Relaxed structures: BaTiO3

In strained BaTiO3, one Ti atom in 8 was replaced by Fe or Nb. All runs used one cell of 40 atoms, in which the atoms and the lattice normal to the strained plane relaxed.

BaTiO3 (Pmm2), under -3% of biaxial strain in the (100) plane, relaxed in PBEsol (Quantum ESPRESSO):
{"group": "Pmm2", "cell": {"a": 3.844, "b": 4.048, "c": 3.939}, "sites": [["Ba", "1d", 0.5, 0.5, 0.5765], ["O", "1a", 0, 0, 0.5635], ["O", "1b", 0, 0.5, 0.0704], ["O", "1c", 0.5, 0, 0.0634], ["Ti", "1a", 0, 0, 0.0862]]}

Fe substituting for Ti in BaTiO3 (Pmm2), under -3% of biaxial strain in the (100) plane, 1 in 8, spin-polarized, relaxed in PBEsol (Quantum ESPRESSO):
{"group": "Fmm2", "cell": {"a": 8.133, "b": 15.375, "c": 15.755}, "sites": [["Ba", "16e", 0.248, 0.124, 0.8568], ["Ba", "16e", 0.249, 0.1244, 0.1052], ["Fe", "4a", 0, 0, 0.9809], ["O", "4a", 0, 0, 0.1055], ["O", "4a", 0, 0, 0.3558], ["O", "4a", 0, 0, 0.6106], ["O", "4a", 0, 0, 0.8649], ["O", "8b", 0.25, 0.25, 0.2325], ["O", "8b", 0.25, 0.25, 0.4824], ["O", "8c", 0, 0.1198, 0.9836], ["O", "8c", 0, 0.1247, 0.7346], ["O", "8c", 0, 0.1249, 0.2332], ["O", "8c", 0, 0.1275, 0.4832], ["O", "8c", 0, 0.2492, 0.8592], ["O", "8c", 0, 0.2493, 0.1086], ["O", "8d", 0.2348, 0, 0.4834], ["O", "8d", 0.2499, 0, 0.7321], ["Ti", "4a", 0, 0, 0.2294], ["Ti", "4a", 0, 0, 0.4772], ["Ti", "4a", 0, 0, 0.7268], ["Ti", "8c", 0, 0.2491, 0.4788], ["Ti", "8c", 0, 0.2499, 0.2289]]}

Nb substituting for Ti in BaTiO3 (Pmm2), under -3% of biaxial strain in the (100) plane, 1 in 8, relaxed in PBEsol (Quantum ESPRESSO):
{"group": "Fmmm", "cell": {"a": 8.135, "b": 15.375, "c": 15.755}, "sites": [["Ba", "32p", 0.249, 0.1265, 0.3736], ["Nb", "4a", 0, 0, 0], ["O", "8d", 0.25, 0, 0.25], ["O", "8e", 0.25, 0.25, 0], ["O", "8f", 0.25, 0.25, 0.25], ["O", "8g", 0.2494, 0, 0], ["O", "8h", 0, 0.1242, 0.5], ["O", "8h", 0, 0.1264, 0], ["O", "8i", 0, 0, 0.1254], ["O", "8i", 0, 0, 0.3755], ["O", "16m", 0, 0.1249, 0.2498], ["O", "16m", 0, 0.2497, 0.375], ["Ti", "4b", 0, 0, 0.5], ["Ti", "8c", 0, 0.25, 0.25], ["Ti", "8h", 0, 0.2476, 0.5], ["Ti", "8i", 0, 0, 0.2525]]}
